Crystal record: Mg7In2 (P-31m)

The starting structure is a calculated one from the Alexandria database (agm005532438).

Method
VASP relaxed the cell in r2SCAN, with PBE PAW potentials (Mg, In_d), a 450 eV cutoff, Gaussian smearing of 0.1 eV. A copy was also relaxed with PBEsol (VASP) and the machine-learned potential MACE-MPA-0.

Computing times, on virtual CPUs of a shared Intel Xeon server
Method | k-points | One run
r2SCAN (VASP) | 7×7×5 | 4 min on 1 CPU
PBEsol (VASP) | 7×7×5 | 69 s on 1 CPU
MS0 (VASP) | 7×7×5 | 3 min on 1 CPU
r2SCAN+D4 (VASP) | 7×7×5 | 5 min on 1 CPU
HSE06 (VASP) | 6×6×6 | 5.7 min on 16 CPUs
MACE-MPA-0 | n/a | under 1 s on 1 CPU
One run is the wall time to compute the 9-atom cell from scratch, at fixed geometry with those k-points, plus any analysis of its bands, orbitals and charges, which differs between methods. HSE06 (VASP) takes its exact exchange from every second k-point along each axis.

The density of states is a broadened average over interpolated bands, and can be 20% or more from the value at the Fermi level itself.

Properties
Property | r2SCAN | PBEsol | MACE-MPA-0
Formation energy (eV/atom) | −0.050 | −0.053 | −0.029
Volume per atom (Å³) | 22.73 | 22.66 | 23.41
Bulk modulus (GPa) | n/a | 41 | 37
Density of states at E_F (states/eV per atom) | 0.31 | 0.33 | n/a
Highest phonon at Γ (cm⁻¹) | n/a | 224 | 193

It has no band gap in r2SCAN. It has none in HSE06 either. With 10×10×6 k-points in place of 7×7×5, r2SCAN gives a density of states at E_F of 0.34 states/eV per atom.

Stability
At 0 K, PBEsol finds no imaginary vibration at the zone centre.

Structure
The crystal is trigonal (P-31m). Its primitive cell in extended XYZ format, in Å:
9
Lattice="5.5226 0 0 -2.7613 4.7827 0 0 0 7.7448" pbc="T T T"
Mg 0 0 0
Mg 1.847 0 2.581
Mg 3.676 0 5.163
Mg -0.923 1.599 2.581
Mg -1.838 3.183 5.163
Mg 1.838 3.183 2.581
Mg 0.923 1.599 5.163
In 0 3.188 0
In 2.761 1.594 0